Relaxed structures: Au13Cu3

In Au13Cu3, one Au atom in 26 (site 4 of 7) was replaced by Pt or Hg. All runs used one cell of 32 atoms, in which the atoms and the lattice relaxed.

Au13Cu3 (Amm2), relaxed in r2SCAN:
{"group": "Amm2", "cell": {"a": 8.002, "b": 7.941, "c": 8.332}, "sites": [["Au", "2a", 0, 0, 0.5077], ["Au", "2b", 0.5, 0, 0.5075], ["Au", "2b", 0.5, 0, 0.9991], ["Au", "4c", 0.2396, 0, 0.2528], ["Au", "4d", 0, 0.2256, 0.7617], ["Au", "4e", 0.5, 0.2435, 0.7533], ["Au", "8f", 0.2437, 0.2426, 0.0049], ["Cu", "2a", 0, 0, 0.009], ["Cu", "4c", 0.2546, 0, 0.7549]]}

Au13Cu3 (Amm2), relaxed in PBEsol:
{"group": "Amm2", "cell": {"a": 7.926, "b": 7.909, "c": 8.206}, "sites": [["Au", "2a", 0, 0, 0.5084], ["Au", "2b", 0.5, 0, 0.5077], ["Au", "2b", 0.5, 0, 0.9997], ["Au", "4c", 0.2407, 0, 0.253], ["Au", "4d", 0, 0.2293, 0.7607], ["Au", "4e", 0.5, 0.2442, 0.7538], ["Au", "8f", 0.2444, 0.2434, 0.0049], ["Cu", "2a", 0, 0, 0.0075], ["Cu", "4c", 0.2531, 0, 0.7552]]}

Au13Cu3 (Amm2), relaxed in HISS:
{"group": "Amm2", "cell": {"a": 7.964, "b": 8.138, "c": 8.208}, "sites": [["Au", "2a", 0, 0, 0.5111], ["Au", "2b", 0.5, 0, 0.5095], ["Au", "2b", 0.5, 0, 0.999], ["Au", "4c", 0.2423, 0, 0.2527], ["Au", "4d", 0, 0.2348, 0.7593], ["Au", "4e", 0.5, 0.245, 0.7542], ["Au", "8f", 0.2454, 0.2447, 0.0049], ["Cu", "2a", 0, 0, 0.0043], ["Cu", "4c", 0.2511, 0, 0.7561]]}

Au13Cu3 (Amm2), relaxed in HSE06:
{"group": "Amm2", "cell": {"a": 7.996, "b": 8.116, "c": 8.218}, "sites": [["Au", "2a", 0, 0, 0.5106], ["Au", "2b", 0.5, 0, 0.5091], ["Au", "2b", 0.5, 0, 0.999], ["Au", "4c", 0.2419, 0, 0.2527], ["Au", "4d", 0, 0.2336, 0.7598], ["Au", "4e", 0.5, 0.2447, 0.7541], ["Au", "8f", 0.2452, 0.2443, 0.0049], ["Cu", "2a", 0, 0, 0.0051], ["Cu", "4c", 0.2514, 0, 0.7558]]}

Pt substituting for Au (site 4 of 7) in Au13Cu3 (Amm2), 1 in 26, relaxed in r2SCAN:
32
Lattice="0 7.9787 0 -0.0038 0 -8.3222 -7.9348 -3.9893 4.1575" pbc="T T T"
Au -1.96 0 -6.214
Au -3.978 2.06 -6.214
Cu -1.996 3.989 -6.19
Au -3.978 5.919 -6.214
Au -3.968 3.989 -4.15
Au -6 -2.059 -4.117
Au -7.935 0 -4.07
Au -3.984 0 -4.086
Au -6 2.059 -4.117
Au -1.93 2.054 -4.119
Au -1.93 5.924 -4.119
Cu -7.908 3.989 -4.01
Au -3.982 -1.968 -2.054
Cu -2.049 0 -2.06
Au -3.982 1.968 -2.054
Pt -6.01 3.989 -2.059
Au -1.849 3.989 -2.064
Au -7.929 -1.861 -2.005
Cu -5.938 0 -2.033
Au -7.929 1.861 -2.005
Au -6.005 -1.943 0.031
Cu -7.929 0 0.006
Au -3.981 0 -0.027
Au -6.005 1.943 0.031
Au -1.941 1.934 0.035
Au -7.924 3.989 0.032
Au -3.976 3.989 0.047
Au -1.941 6.044 0.035
Au -6.06 0 2.093
Cu -5.902 3.989 2.117
Au -7.934 -2.229 2.185
Au -7.934 2.229 2.185

Pt substituting for Au (site 4 of 7) in Au13Cu3 (Amm2), 1 in 26, relaxed in PBEsol:
32
Lattice="0 7.7986 0 -0.0037 0 -8.1854 -8.0201 -3.8993 4.0894" pbc="T T T"
Au -1.972 0 -6.104
Au -4.019 2.004 -6.112
Cu -2.019 3.899 -6.103
Au -4.019 5.795 -6.112
Au -1.956 2.005 -4.055
Au -4.016 3.899 -4.076
Au -1.956 5.794 -4.055
Au -6.063 -2.009 -4.049
Au -8.022 0 -4.029
Au -4.021 0 -4.034
Au -6.063 2.009 -4.049
Cu -7.997 3.899 -3.946
Au -4.024 -1.922 -2.021
Au -8.013 -1.818 -1.97
Cu -6 0 -2.012
Cu -2.054 0 -2.027
Au -8.013 1.818 -1.97
Au -4.024 1.922 -2.021
Pt -6.071 3.899 -2.015
Au -1.908 3.899 -2.017
Au -6.064 -1.904 0.029
Au -4.02 0 -0.009
Au -6.064 1.904 0.029
Au -1.963 1.893 0.035
Au -8.012 3.899 0.028
Au -4.018 3.899 0.04
Au -1.963 5.905 0.035
Cu -8.016 0 0.055
Au -8.02 -2.144 2.141
Au -6.099 0 2.071
Au -8.02 2.144 2.141
Cu -5.98 3.899 2.076

Pt substituting for Au (site 4 of 7) in Au13Cu3 (Amm2), 1 in 26, relaxed in HISS:
32
Lattice="0 8.0531 0 -0.0003 0 -8.2506 -7.9656 -4.0266 4.1251" pbc="T T T"
Au -1.968 0 -6.159
Au -3.988 2.069 -6.154
Au -3.988 5.984 -6.154
Cu -1.991 4.027 -6.141
Au -6.014 -2.071 -4.076
Au -6.014 2.071 -4.076
Au -1.948 2.061 -4.086
Au -3.988 4.027 -4.108
Au -1.948 5.992 -4.086
Au -7.962 0 -4.029
Au -3.992 0 -4.045
Cu -7.936 4.027 -4.012
Au -3.997 -1.99 -2.029
Au -7.955 -1.92 -1.994
Cu -5.97 0 -2.016
Cu -2.019 0 -2.03
Au -7.955 1.92 -1.994
Au -3.997 1.99 -2.029
Pt -6.022 4.027 -2.034
Au -1.903 4.027 -2.039
Au -6.016 -1.976 0.031
Cu -7.959 0 0.023
Au -3.993 0 -0.016
Au -6.016 1.976 0.031
Au -1.954 1.964 0.036
Au -1.954 6.09 0.036
Au -7.953 4.027 0.058
Au -3.993 4.027 0.054
Au -7.964 -2.165 2.146
Au -6.042 0 2.086
Au -7.964 2.165 2.146
Cu -5.956 4.027 2.107

Pt substituting for Au (site 4 of 7) in Au13Cu3 (Amm2), 1 in 26, relaxed in HSE06:
32
Lattice="0 8.0505 0 -0.0002 0 -8.2639 -7.9783 -4.0252 4.1318" pbc="T T T"
Au -1.969 0 -6.169
Au -3.994 2.07 -6.165
Cu -1.995 4.025 -6.152
Au -3.994 5.98 -6.165
Au -6.025 -2.072 -4.083
Au -3.999 0 -4.052
Au -6.025 2.072 -4.083
Au -1.95 2.063 -4.093
Au -3.994 4.025 -4.115
Au -1.95 5.988 -4.093
Au -7.974 0 -4.036
Cu -7.949 4.025 -4.016
Au -4.003 -1.989 -2.034
Au -7.968 -1.913 -1.995
Cu -5.978 0 -2.02
Cu -2.024 0 -2.034
Au -7.968 1.913 -1.995
Au -4.003 1.989 -2.034
Pt -6.034 4.025 -2.037
Au -1.902 4.025 -2.042
Au -6.026 -1.973 0.031
Cu -7.972 0 0.024
Au -3.999 0 -0.018
Au -6.026 1.973 0.031
Au -1.956 1.961 0.036
Au -1.956 6.09 0.036
Au -7.965 4.025 0.057
Au -4 4.025 0.054
Au -6.055 0 2.089
Cu -5.964 4.025 2.11
Au -7.976 -2.172 2.152
Au -7.976 2.172 2.152

Hg substituting for Au (site 4 of 7) in Au13Cu3 (Amm2), 1 in 26, relaxed in r2SCAN:
32
Lattice="0 8.0184 0 0.0044 0 -8.3095 -7.9966 -4.0092 4.1589" pbc="T T T"
Au 0.003 4.009 -8.275
Au -1.843 0 -6.218
Au -3.987 2.043 -6.201
Cu -2.066 4.009 -6.2
Au -3.987 5.975 -6.201
Au -0.007 2.278 -6.113
Au -0.007 5.741 -6.113
Au -3.995 4.009 -4.183
Au -6.048 -2.062 -4.114
Au -3.988 0 -4.098
Au -6.048 2.062 -4.114
Au -1.958 2.055 -4.116
Au -1.958 5.964 -4.116
Au -0.007 0 -4.044
Cu -0.007 4.009 -4.024
Hg -6.122 4.009 -2.051
Au -1.965 4.009 -2.053
Au -3.981 -1.93 -2.046
Cu -5.931 0 -2.041
Cu -2.001 0 -2.015
Au -3.981 1.93 -2.046
Au -0.002 1.864 -1.997
Au -0.002 6.154 -1.997
Au -6.037 -1.939 0.049
Au -3.98 0 0.008
Cu -0.029 0 -0.042
Au -6.037 1.939 0.049
Au -1.943 1.948 0.05
Au -3.995 4.009 0.083
Au -1.943 6.07 0.05
Au -6.049 0 2.108
Cu -5.981 4.009 2.13

Hg substituting for Au (site 4 of 7) in Au13Cu3 (Amm2), 1 in 26, relaxed in PBEsol:
32
Lattice="0 7.9775 0 0.0017 0 -8.1956 -7.9155 -3.9888 4.0993" pbc="T T T"
Au -0.002 3.989 -8.145
Au -1.855 0 -6.129
Au -3.95 2.031 -6.114
Cu -2.022 3.989 -6.107
Au -3.95 5.947 -6.114
Au -0.007 2.211 -6.047
Au -0.007 5.767 -6.047
Au -5.981 -2.04 -4.062
Au -5.981 2.04 -4.062
Au -1.941 2.041 -4.059
Au -3.956 3.989 -4.119
Au -1.941 5.936 -4.059
Au -3.946 0 -4.039
Au -0.007 0 -3.992
Cu -0.007 3.989 -4.004
Au -3.945 -1.929 -2.016
Cu -5.894 0 -2.007
Cu -1.981 0 -1.991
Au -3.945 1.929 -2.016
Au -0.004 1.866 -1.972
Hg -6.037 3.989 -2.025
Au -1.941 3.989 -2.025
Au -0.004 6.111 -1.972
Au -5.975 -1.933 0.048
Au -3.943 0 0.009
Cu -0.026 0 -0.025
Au -5.975 1.933 0.048
Au -1.932 1.946 0.046
Au -1.932 6.032 0.046
Au -3.956 3.989 0.082
Au -5.991 0 2.079
Cu -5.926 3.989 2.099

Hg substituting for Au (site 4 of 7) in Au13Cu3 (Amm2), 1 in 26, relaxed in HISS:
32
Lattice="0 8.1029 0 -0.0003 0 -8.1518 -8.0946 -4.0514 4.0754" pbc="T T T"
Au -0.003 4.051 -8.081
Au -1.942 0 -6.089
Au -4.044 2.059 -6.081
Cu -2.036 4.051 -6.07
Au -4.044 6.044 -6.081
Au -0.007 2.175 -6.03
Au -0.007 5.928 -6.03
Au -4.038 4.051 -4.097
Au -6.109 -2.065 -4.045
Au -4.045 0 -4.008
Au -0.008 0 -3.972
Au -6.109 2.065 -4.045
Au -1.99 2.066 -4.038
Cu -0.004 4.051 -4.009
Au -1.99 6.037 -4.038
Au -4.034 -1.971 -2.004
Cu -6.058 0 -1.995
Cu -2.022 0 -1.987
Au -0.004 1.924 -1.964
Au -4.034 1.971 -2.004
Hg -6.138 4.051 -2.01
Au -1.984 4.051 -2.013
Au -0.004 6.179 -1.964
Au -6.106 -1.971 0.047
Au -4.039 0 0.005
Cu -0.03 0 -0.003
Au -6.106 1.971 0.047
Au -1.986 1.983 0.042
Au -1.986 6.119 0.042
Au -4.041 4.051 0.086
Au -6.122 0 2.068
Cu -6.071 4.051 2.083

Hg substituting for Au (site 4 of 7) in Au13Cu3 (Amm2), 1 in 26, relaxed in HSE06:
32
Lattice="0 8.1125 0 0.0007 0 -8.1667 -8.0984 -4.0562 4.0838" pbc="T T T"
Au -0.003 4.056 -8.097
Au -1.933 0 -6.105
Au -4.044 2.059 -6.091
Cu -2.039 4.056 -6.082
Au -4.044 6.053 -6.091
Au -0.007 2.189 -6.036
Au -0.007 5.924 -6.036
Au -6.112 -2.069 -4.052
Au -6.112 2.069 -4.052
Au -4.041 4.056 -4.107
Au -4.043 0 -4.019
Au -0.01 0 -3.98
Au -1.99 2.071 -4.044
Cu -0.005 4.056 -4.011
Au -1.99 6.041 -4.044
Au -4.036 -1.969 -2.008
Cu -6.058 0 -1.999
Cu -2.024 0 -1.992
Au -0.003 1.919 -1.967
Au -4.036 1.969 -2.008
Hg -6.144 4.056 -2.015
Au -1.985 4.056 -2.016
Au -0.003 6.194 -1.967
Au -6.109 -1.971 0.049
Au -4.039 0 0.006
Cu -0.031 0 -0.008
Au -6.109 1.971 0.049
Au -1.985 1.985 0.042
Au -1.985 6.127 0.042
Au -4.042 4.056 0.089
Au -6.129 0 2.072
Cu -6.071 4.056 2.085
